Relaxed structures: SnGeSe4

Shear strain was applied to SnGeSe4 between [0001] and [1-100]. The strain is the decrease of the right angle between them, in hundredths of a radian. Indices refer to the conventional cell of the ordered crystal (P-3m1). Only the atoms relaxed in the strained cells.

SnGeSe4 (P-3m1), relaxed in PBE+D3(BJ) (GPAW):
{"group": "P-3m1", "cell": {"a": 3.766, "c": 22.873}, "sites": [["Ge", "2c", 0, 0, 0.3888], ["Se", "2d", "1/3", "2/3", 0.2043], ["Se", "2d", "1/3", "2/3", 0.4541], ["Se", "2d", "1/3", "2/3", 0.6745], ["Se", "2d", "1/3", "2/3", 0.9373], ["Sn", "2c", 0, 0, 0.1334]]}

SnGeSe4 (P-3m1), relaxed in PBE+D3 (CP2K):
{"group": "P-3m1", "cell": {"a": 3.838, "c": 23.148}, "sites": [["Ge", "2c", 0, 0, 0.3923], ["Se", "2d", "1/3", "2/3", 0.2047], ["Se", "2d", "1/3", "2/3", 0.458], ["Se", "2d", "1/3", "2/3", 0.6697], ["Se", "2d", "1/3", "2/3", 0.9353], ["Sn", "2c", 0, 0, 0.1346]]}

SnGeSe4 (P-3m1), +1.5% shear strain between [0001] and [1-100], relaxed in PBE+D3(BJ) (GPAW):
{"group": "C2/m", "cell": {"a": 6.523, "b": 3.766, "c": 22.879, "beta": 90.86}, "sites": [["Ge", "4i", 0.0047, 0, 0.3888], ["Se", "4i", 0.1618, 0.5, 0.6744], ["Se", "4i", 0.1676, 0.5, 0.9373], ["Se", "4i", 0.1725, 0.5, 0.4542], ["Se", "4i", 0.1727, 0.5, 0.2042], ["Sn", "4i", 0.0023, 0, 0.1334]]}

SnGeSe4 (P-3m1), +1.5% shear strain between [0001] and [1-100], relaxed in PBE+D3 (CP2K):
{"group": "C2/m", "cell": {"a": 6.648, "b": 3.838, "c": 23.152, "beta": 90.86}, "sites": [["Ge", "4i", 0.0224, 0, 0.3918], ["Se", "4i", 0.1362, 0.5, 0.67], ["Se", "4i", 0.1554, 0.5, 0.9352], ["Se", "4i", 0.1877, 0.5, 0.2049], ["Se", "4i", 0.1878, 0.5, 0.4588], ["Sn", "4i", 0.0158, 0, 0.1347]]}

SnGeSe4 (P-3m1), +3% shear strain between [0001] and [1-100], relaxed in PBE+D3(BJ) (GPAW):
{"group": "C2/m", "cell": {"a": 6.523, "b": 3.766, "c": 22.881, "beta": 91.72}, "sites": [["Ge", "4i", 0.0142, 0, 0.3889], ["Se", "4i", 0.1514, 0.5, 0.6742], ["Se", "4i", 0.1628, 0.5, 0.9374], ["Se", "4i", 0.1815, 0.5, 0.4548], ["Se", "4i", 0.185, 0.5, 0.2042], ["Sn", "4i", 0.0108, 0, 0.1333]]}

SnGeSe4 (P-3m1), +3% shear strain between [0001] and [1-100], relaxed in PBE+D3 (CP2K):
{"group": "C2/m", "cell": {"a": 6.648, "b": 3.838, "c": 23.154, "beta": 91.72}, "sites": [["Ge", "4i", 0.0247, 0, 0.3914], ["Se", "4i", 0.1344, 0.5, 0.6703], ["Se", "4i", 0.1545, 0.5, 0.9351], ["Se", "4i", 0.1918, 0.5, 0.4591], ["Se", "4i", 0.1954, 0.5, 0.205], ["Sn", "4i", 0.02, 0, 0.1348]]}

SnGeSe4 (P-3m1), +4.5% shear strain between [0001] and [1-100], relaxed in PBE+D3(BJ) (GPAW) (doubtful):
{"group": "C2/m", "cell": {"a": 6.524, "b": 3.766, "c": 22.885, "beta": 92.58}, "sites": [["Ge", "4i", 0.0162, 0, 0.3889], ["Se", "4i", 0.1504, 0.5, 0.6742], ["Se", "4i", 0.1632, 0.5, 0.9374], ["Se", "4i", 0.185, 0.5, 0.4553], ["Se", "4i", 0.1911, 0.5, 0.2042], ["Sn", "4i", 0.0136, 0, 0.1333]]}

SnGeSe4 (P-3m1), +4.5% shear strain between [0001] and [1-100], relaxed in PBE+D3 (CP2K):
{"group": "C2/m", "cell": {"a": 6.649, "b": 3.838, "c": 23.157, "beta": 92.58}, "sites": [["Ge", "4i", 0.0246, 0, 0.3911], ["Se", "4i", 0.1361, 0.5, 0.6706], ["Se", "4i", 0.1563, 0.5, 0.9351], ["Se", "4i", 0.1938, 0.5, 0.4593], ["Se", "4i", 0.1998, 0.5, 0.2051], ["Sn", "4i", 0.0213, 0, 0.1348]]}
